Relaxed structures: CdZnSeTe

In CdZnSeTe, one Te atom in 8 (next to 1 Cd and 3 Zn) was replaced by P or Bi. All runs used one cell of 32 atoms, in which the atoms and the lattice relaxed.

P substituting for Te (next to 1 Cd and 3 Zn) in CdZnSeTe (Pm), 1 in 8, relaxed in r2SCAN:
32
Lattice="-7.0042 0 -7.5026 7.0502 0 -7.5462 7.0272 -8.4383 -0.0218" pbc="T T T"
Se 2.641 -2.096 -13.688
Zn 3.473 -4.243 -12.703
Te -0.898 0 -12.688
Te 2.722 -4.205 -10.161
Te 2.763 0 -10.228
Te -4.37 0 -10.147
Cd -0.092 -4.214 -9.996
Cd 6.936 -4.224 -10.017
Cd -0.041 0 -10.009
Se 6.276 -2.057 -8.657
Cd 10.666 -6.36 -8.582
Cd 3.641 -6.343 -8.598
Se 6.273 -6.347 -8.586
Cd -3.386 -2.095 -8.576
Se -0.754 -2.092 -8.564
Cd 3.639 -2.079 -8.561
Zn 0.154 -6.325 -6.354
Zn 7.181 -2.114 -6.376
Zn 7.022 -6.561 -6.219
Se 9.555 -6.352 -6.187
Se 2.618 -6.342 -6.164
Se 2.528 -2.086 -6.165
Zn -0.005 -1.877 -6.197
Te -0.923 -4.197 -5.175
Zn 3.45 -4.196 -5.179
Te 6.104 -4.241 -5.197
Zn -3.261 0 -5.181
P -0.935 0 -5.189
Zn 3.455 0 -5.147
Cd -0.224 0 -2.782
Te 2.699 -4.233 -2.637
Se 6.253 -6.381 -1.133

P substituting for Te (next to 1 Cd and 3 Zn) in CdZnSeTe (Pm), 1 in 8, relaxed in PBEsol:
32
Lattice="-6.9567 0 -7.4333 6.9926 0 -7.4673 6.9747 -8.3676 -0.017" pbc="T T T"
Se 2.617 -2.075 -13.548
Zn 3.444 -4.208 -12.577
Te -0.899 0 -12.561
Te 2.69 -4.17 -10.058
Te 2.728 0 -10.129
Te -4.352 0 -10.047
Cd -0.097 -4.18 -9.899
Cd 6.878 -4.188 -9.916
Cd -0.049 0 -9.908
Se 6.219 -2.038 -8.57
Cd 3.608 -6.289 -8.515
Se 6.217 -6.291 -8.496
Cd 10.577 -6.308 -8.497
Cd -3.367 -2.078 -8.498
Se -0.757 -2.077 -8.479
Cd 3.603 -2.06 -8.48
Zn 0.151 -6.273 -6.289
Zn 7.126 -2.094 -6.306
Zn 6.973 -6.501 -6.15
Se 2.599 -6.293 -6.098
Se 9.48 -6.298 -6.12
Se 2.505 -2.069 -6.103
Zn -0.002 -1.867 -6.133
Te -0.916 -4.163 -5.126
Zn 3.426 -4.16 -5.127
Te 6.058 -4.205 -5.143
Zn -3.243 0 -5.135
P -0.93 0 -5.135
Zn 3.429 0 -5.094
Cd -0.221 0 -2.75
Te 2.672 -4.198 -2.608
Se 6.201 -6.33 -1.12

Bi substituting for Te (next to 1 Cd and 3 Zn) in CdZnSeTe (Pm), 1 in 8, relaxed in r2SCAN:
32
Lattice="-7.0713 0 -7.546 7.15 0 -7.6201 7.1107 -8.52 -0.0371" pbc="T T T"
Se 2.614 -2.149 -13.822
Zn 3.533 -4.237 -12.788
Te -0.895 0 -12.762
Te 2.787 -4.264 -10.252
Te 2.738 0 -10.252
Te -4.324 0 -10.186
Cd -0.02 -4.293 -10.086
Cd 7.091 -4.227 -10.123
Cd -0.06 0 -10.054
Cd 3.685 -6.388 -8.659
Se 6.346 -6.359 -8.727
Cd 10.82 -6.406 -8.748
Se -0.765 -2.161 -8.69
Cd 3.71 -2.114 -8.711
Se 6.356 -2.131 -8.681
Cd -3.425 -2.132 -8.622
Zn 7.33 -6.423 -6.486
Zn 0.1 -6.357 -6.36
Zn 7.211 -2.163 -6.397
Zn 0.22 -2.097 -6.449
Se 9.791 -6.382 -6.288
Se 2.681 -2.138 -6.25
Se 2.574 -6.371 -6.239
Zn 3.494 -4.283 -5.205
Te 6.172 -4.341 -5.228
Te -0.939 -4.179 -5.191
Zn -3.639 0 -5.185
Bi -0.974 0 -5.2
Zn 3.507 0 -5.173
Te 2.748 -4.256 -2.669
Cd -0.097 0 -2.522
Se 6.317 -6.389 -1.098

Bi substituting for Te (next to 1 Cd and 3 Zn) in CdZnSeTe (Pm), 1 in 8, relaxed in PBEsol:
32
Lattice="-7.0245 0 -7.4816 7.0903 0 -7.5434 7.0574 -8.4455 -0.0309" pbc="T T T"
Se 2.584 -2.129 -13.691
Zn 3.504 -4.199 -12.667
Te -0.895 0 -12.642
Te 2.753 -4.227 -10.153
Te 2.702 0 -10.155
Te -4.304 0 -10.093
Cd -0.029 -4.251 -9.997
Cd 7.028 -4.195 -10.028
Cd -0.073 0 -9.959
Cd 10.731 -6.35 -8.66
Cd 3.649 -6.332 -8.576
Se 6.285 -6.302 -8.639
Se -0.772 -2.143 -8.608
Cd 3.674 -2.095 -8.629
Se 6.297 -2.113 -8.601
Cd -3.408 -2.114 -8.545
Zn 7.275 -6.37 -6.415
Zn 0.218 -2.075 -6.384
Zn 0.092 -6.297 -6.299
Zn 7.15 -2.148 -6.33
Se 2.551 -6.316 -6.178
Se 9.721 -6.326 -6.221
Se 2.664 -2.12 -6.19
Te 6.125 -4.306 -5.174
Zn 3.471 -4.246 -5.155
Bi -0.973 0 -5.151
Te -0.933 -4.139 -5.143
Zn -3.623 0 -5.143
Zn 3.482 0 -5.125
Te 2.72 -4.218 -2.64
Cd -0.094 0 -2.494
Se 6.264 -6.332 -1.088
